Relaxed structures: TiNb4Ru5

Shear strain was applied to TiNb4Ru5 between [001] and [100]. The strain is the decrease of the right angle between them, in hundredths of a radian. Only the atoms relaxed in the strained cells.

TiNb4Ru5 (P4/mmm), unstable to distortion according to a learned potential, relaxed in PBEsol (VASP):
{"group": "P4/mmm", "cell": {"a": 3.033, "c": 16.487}, "sites": [["Nb", "2g", 0, 0, 0.1019], ["Nb", "2g", 0, 0, 0.3065], ["Ru", "1c", 0.5, 0.5, 0], ["Ru", "2h", 0.5, 0.5, 0.2035], ["Ru", "2h", 0.5, 0.5, 0.4087], ["Ti", "1b", 0, 0, 0.5]]}

TiNb4Ru5 (P4/mmm), unstable to distortion according to a learned potential, relaxed in LDA (SIESTA):
{"group": "P4/mmm", "cell": {"a": 3.019, "c": 16.447}, "sites": [["Nb", "2g", 0, 0, 0.1019], ["Nb", "2g", 0, 0, 0.3067], ["Ru", "1c", 0.5, 0.5, 0], ["Ru", "2h", 0.5, 0.5, 0.2034], ["Ru", "2h", 0.5, 0.5, 0.4093], ["Ti", "1b", 0, 0, 0.5]]}

TiNb4Ru5 (P4/mmm), +1.8% shear strain between [001] and [100], relaxed in r2SCAN (VASP):
{"group": "P2/m", "cell": {"a": 3.061, "b": 3.061, "c": 16.539, "beta": 91.03}, "sites": [["Nb", "2m", 0.0054, 0, 0.898], ["Nb", "2m", 0.0075, 0, 0.6938], ["Ru", "1e", 0.5, 0.5, 0], ["Ru", "2n", 0.4905, 0.5, 0.2047], ["Ru", "2n", 0.4962, 0.5, 0.408], ["Ti", "1c", 0, 0, 0.5]]}

TiNb4Ru5 (P4/mmm), +1.8% shear strain between [001] and [100], relaxed in PBEsol (VASP):
{"group": "P2/m", "cell": {"a": 3.033, "b": 3.033, "c": 16.487, "beta": 91.03}, "sites": [["Nb", "2m", 0.0054, 0, 0.8981], ["Nb", "2m", 0.0071, 0, 0.6935], ["Ru", "1e", 0.5, 0.5, 0], ["Ru", "2n", 0.4918, 0.5, 0.2038], ["Ru", "2n", 0.4965, 0.5, 0.4088], ["Ti", "1c", 0, 0, 0.5]]}

TiNb4Ru5 (P4/mmm), +1.8% shear strain between [001] and [100], relaxed in LDA (SIESTA):
{"group": "P2/m", "cell": {"a": 3.019, "b": 3.019, "c": 16.447, "beta": 91.03}, "sites": [["Nb", "2m", 0.0048, 0, 0.8981], ["Nb", "2m", 0.0066, 0, 0.6933], ["Ru", "1e", 0.5, 0.5, 0], ["Ru", "2n", 0.492, 0.5, 0.2036], ["Ru", "2n", 0.4968, 0.5, 0.4093], ["Ti", "1c", 0, 0, 0.5]]}

TiNb4Ru5 (P4/mmm), +3.6% shear strain between [001] and [100], relaxed in r2SCAN (VASP):
{"group": "P2/m", "cell": {"a": 3.062, "b": 3.061, "c": 16.541, "beta": 92.06}, "sites": [["Nb", "2m", 0.0103, 0, 0.8977], ["Nb", "2m", 0.0139, 0, 0.6938], ["Ru", "1e", 0.5, 0.5, 0], ["Ru", "2n", 0.4814, 0.5, 0.2068], ["Ru", "2n", 0.4928, 0.5, 0.4081], ["Ti", "1c", 0, 0, 0.5]]}

TiNb4Ru5 (P4/mmm), +3.6% shear strain between [001] and [100], relaxed in PBEsol (VASP):
{"group": "P2/m", "cell": {"a": 3.033, "b": 3.033, "c": 16.489, "beta": 92.06}, "sites": [["Nb", "2m", 0.0083, 0, 0.898], ["Nb", "2m", 0.0119, 0, 0.6934], ["Ru", "1e", 0.5, 0.5, 0], ["Ru", "2n", 0.4865, 0.5, 0.2044], ["Ru", "2n", 0.4939, 0.5, 0.4088], ["Ti", "1c", 0, 0, 0.5]]}

TiNb4Ru5 (P4/mmm), +3.6% shear strain between [001] and [100], relaxed in LDA (SIESTA):
{"group": "P2/m", "cell": {"a": 3.02, "b": 3.019, "c": 16.449, "beta": 92.06}, "sites": [["Nb", "2m", 0.008, 0, 0.8979], ["Nb", "2m", 0.0117, 0, 0.6932], ["Ru", "1e", 0.5, 0.5, 0], ["Ru", "2n", 0.487, 0.5, 0.2042], ["Ru", "2n", 0.4939, 0.5, 0.4094], ["Ti", "1c", 0, 0, 0.5]]}

TiNb4Ru5 (P4/mmm), +5.4% shear strain between [001] and [100], relaxed in r2SCAN (VASP):
{"group": "P2/m", "cell": {"a": 3.062, "b": 3.061, "c": 16.545, "beta": 93.09}, "sites": [["Nb", "2m", 0.0129, 0, 0.8976], ["Nb", "2m", 0.0177, 0, 0.6937], ["Ru", "1e", 0.5, 0.5, 0], ["Ru", "2n", 0.4753, 0.5, 0.2075], ["Ru", "2n", 0.4906, 0.5, 0.4082], ["Ti", "1c", 0, 0, 0.5]]}

TiNb4Ru5 (P4/mmm), +5.4% shear strain between [001] and [100], relaxed in PBEsol (VASP):
{"group": "P2/m", "cell": {"a": 3.034, "b": 3.033, "c": 16.492, "beta": 93.09}, "sites": [["Nb", "2m", 0.0099, 0, 0.8978], ["Nb", "2m", 0.0149, 0, 0.6934], ["Ru", "1e", 0.5, 0.5, 0], ["Ru", "2n", 0.4823, 0.5, 0.2051], ["Ru", "2n", 0.4923, 0.5, 0.4088], ["Ti", "1c", 0, 0, 0.5]]}

TiNb4Ru5 (P4/mmm), +5.4% shear strain between [001] and [100], relaxed in LDA (SIESTA):
{"group": "P2/m", "cell": {"a": 3.02, "b": 3.019, "c": 16.452, "beta": 93.09}, "sites": [["Nb", "2m", 0.0097, 0, 0.8978], ["Nb", "2m", 0.0146, 0, 0.6931], ["Ru", "1e", 0.5, 0.5, 0], ["Ru", "2n", 0.4829, 0.5, 0.2049], ["Ru", "2n", 0.4926, 0.5, 0.4093], ["Ti", "1c", 0, 0, 0.5]]}
